Relaxed structures: Ni2SiO4

In Ni2SiO4, one Si atom in 4 was replaced by C or Ag. All runs used one cell of 28 atoms, in which the atoms and the lattice relaxed.

C substituting for Si in Ni2SiO4 (Fd-3m), 1 in 4, spin-polarized, relaxed in r2SCAN:
{"group": "P-4m2", "cell": {"a": 5.622, "c": 7.947}, "sites": [["C", "1a", 0, 0, 0], ["Ni", "4j", 0, 0.2458, 0.3686], ["Ni", "4k", 0.2442, 0.5, 0.1204], ["O", "4j", 0, 0.2087, 0.104], ["O", "4j", 0, 0.263, 0.6284], ["O", "4k", 0.2416, 0.5, 0.8684], ["O", "4k", 0.261, 0.5, 0.3782], ["Si", "1c", 0.5, 0.5, 0.5], ["Si", "2g", 0, 0.5, 0.7505]]}

C substituting for Si in Ni2SiO4 (Fd-3m), 1 in 4, spin-polarized, relaxed in PBEsol:
{"group": "P-4m2", "cell": {"a": 5.606, "c": 7.923}, "sites": [["C", "1a", 0, 0, 0], ["Ni", "4j", 0, 0.2462, 0.3682], ["Ni", "4k", 0.2432, 0.5, 0.1206], ["O", "4j", 0, 0.2085, 0.104], ["O", "4j", 0, 0.2612, 0.6274], ["O", "4k", 0.2434, 0.5, 0.8692], ["O", "4k", 0.2593, 0.5, 0.3773], ["Si", "1c", 0.5, 0.5, 0.5], ["Si", "2g", 0, 0.5, 0.7504]]}

C substituting for Si in Ni2SiO4 (Fd-3m), 1 in 4, spin-polarized, relaxed in r2SCAN+rVV10:
{"group": "P-4m2", "cell": {"a": 5.607, "c": 7.928}, "sites": [["C", "1a", 0, 0, 0], ["Ni", "4j", 0, 0.2458, 0.3685], ["Ni", "4k", 0.2439, 0.5, 0.1204], ["O", "4j", 0, 0.2091, 0.1041], ["O", "4j", 0, 0.2627, 0.6281], ["O", "4k", 0.2419, 0.5, 0.8684], ["O", "4k", 0.2607, 0.5, 0.378], ["Si", "1c", 0.5, 0.5, 0.5], ["Si", "2g", 0, 0.5, 0.7504]]}

Ag substituting for Si in Ni2SiO4 (Fd-3m), 1 in 4, spin-polarized, relaxed in r2SCAN:
{"group": "P-4m2", "cell": {"a": 5.7, "c": 8.345}, "sites": [["Ag", "1a", 0, 0, 0], ["Ni", "4j", 0, 0.2538, 0.3847], ["Ni", "4k", 0.2537, 0.5, 0.1386], ["O", "4j", 0, 0.2638, 0.6374], ["O", "4j", 0, 0.292, 0.1554], ["O", "4k", 0.2404, 0.5, 0.8717], ["O", "4k", 0.2643, 0.5, 0.3872], ["Si", "1c", 0.5, 0.5, 0.5], ["Si", "2g", 0, 0.5, 0.7534]]}

Ag substituting for Si in Ni2SiO4 (Fd-3m), 1 in 4, spin-polarized, relaxed in PBEsol:
{"group": "P-4m2", "cell": {"a": 5.673, "c": 8.324}, "sites": [["Ag", "1a", 0, 0, 0], ["Ni", "4j", 0, 0.2521, 0.3836], ["Ni", "4k", 0.2529, 0.5, 0.138], ["O", "4j", 0, 0.2623, 0.6374], ["O", "4j", 0, 0.2924, 0.1568], ["O", "4k", 0.2428, 0.5, 0.8738], ["O", "4k", 0.2615, 0.5, 0.3869], ["Si", "1c", 0.5, 0.5, 0.5], ["Si", "2g", 0, 0.5, 0.7552]]}

Ag substituting for Si in Ni2SiO4 (Fd-3m), 1 in 4, spin-polarized, relaxed in r2SCAN+rVV10:
{"group": "P-4m2", "cell": {"a": 5.685, "c": 8.315}, "sites": [["Ag", "1a", 0, 0, 0], ["Ni", "4j", 0, 0.2538, 0.3849], ["Ni", "4k", 0.2537, 0.5, 0.1378], ["O", "4j", 0, 0.2637, 0.6374], ["O", "4j", 0, 0.2915, 0.1553], ["O", "4k", 0.2404, 0.5, 0.8727], ["O", "4k", 0.2641, 0.5, 0.3868], ["Si", "1c", 0.5, 0.5, 0.5], ["Si", "2g", 0, 0.5, 0.754]]}
